Magnetic moments of Sr3Cr2O5F2 (I4/mmm)

The starting structure is that of Ba3In2O5F2 (I4/mmm), with In replaced by Cr, and Ba replaced by Sr.

VASP relaxed the atoms and the lattice in PBE+U, with PBE PAW potentials (O, F, Cr_pv, Sr_sv), a 520 eV cutoff, Gaussian smearing of 0.05 eV, U = 3.7 eV on Cr d and 4×4×4 k-points along the computed cell's own vectors. r2SCAN was run once at that geometry, with no U, from the same starting spins. Its potential for Cr has the 3p shell in the core. The spins are collinear and spin–orbit coupling is left out, so no moment has an orbital part. An atom's moment is the part within a sphere round it, so the atoms' moments needn't add up to the cell's. In a test, such moments on V to Ni lay typically 0.2 to 0.4 μB from measured ordered moments. In a test, a search of spin orders like the one below ended with antiparallel spins for three in four known antiferromagnets, and with parallel ones for seven in eight ferromagnets.

Computing times, on virtual CPUs of a shared server
Method | k-points | Work | Runs | Total CPU time
PBE+U (VASP) | 4×4×4 | 1 cell of 24 atoms, relaxed | 8 | 5.4 h
r2SCAN (VASP) | 4×4×4 | 1 cell of 24 atoms, fixed geometry | 1 | 1.8 h
A total includes any relaxation, mostly from another method's geometry, and further runs for band edges, spin states, other properties or references, whose cells and meshes can differ.

The PBE+U formation energy is against the pure elements, each relaxed by the same method but with no U on Cr. It includes the fitted corrections of Wang et al. (2021) that the Materials Project uses: −0.687 eV for each O, −0.462 eV for each F and −1.999 eV for each Cr. In a test on known compounds, such values lay typically 0.05 eV per atom from measured enthalpies, and over 0.18 in one case of ten. It doesn't show whether the crystal is stable against other compounds.

The crystal is tetragonal (I4/mmm). Its 24-atom cell in extended XYZ format, in Å:
24
Lattice="3.9746 3.9746 0 -3.9746 3.9746 0 1.9873 -1.9873 10.4151" pbc="T T T"
O 0 1.987 2.109
O 1.987 3.975 2.109
O 0 0 0
O 1.987 3.975 8.306
O 0 1.987 8.306
O 0 5.962 2.109
O -1.987 3.975 2.109
O 0 3.975 0
O 1.987 0 8.306
O 3.975 1.987 8.306
F 0 3.975 4.252
F 1.987 1.987 6.164
F 0 0 4.252
F -1.987 1.987 6.164
Cr 1.987 1.987 8.497
Cr 0 3.975 1.918
Cr -1.987 1.987 8.497
Cr 0 0 1.918
Sr 1.987 1.987 0
Sr 1.987 1.987 3.612
Sr 0 3.975 6.803
Sr -1.987 1.987 0
Sr -1.987 1.987 3.612
Sr 0 0 6.803

Spin moments in μB, in the same order of atoms:
PBE+U: 0.00 0.00 0.00 0.00 0.00 0.00 0.00 0.00 0.00 0.00 0.00 0.00 0.00 0.00 2.85 −2.85 −2.85 2.85 0.00 0.00 0.00 0.00 0.00 0.00
r2SCAN: 0.00 0.00 0.00 0.00 0.00 0.00 0.00 0.00 0.00 0.00 0.00 0.00 0.00 0.00 2.74 −2.74 −2.74 2.74 0.00 0.00 0.00 0.00 0.00 0.00

Property | Method and value
Net spin moment of the 24-atom cell | PBE+U gives 0.00 μB, r2SCAN gives 0.00 μB
Formation energy | PBE+U gives −3.064 eV/atom
Volume | PBE+U gives 13.71 Å³ per atom

In PBE+U the state given has antiparallel spins that cancel, and a gap at the computed k-points. Its spins started with sizes of 4 μB on Cr. The cell was doubled to hold this order. The crystal was first relaxed from a start with parallel spins, and two other patterns of signs were then tried at that geometry. The lower lay 56 meV per atom of Cr below the first state, so it was relaxed in its turn and is the one given. The first had parallel spins, with a net moment of 12.00 μB for this cell. An order that wasn't tried may lie lower. The relaxation kept the symmetry of the atoms and their starting spins. Any distortions of under 0.02 Å were then averaged out.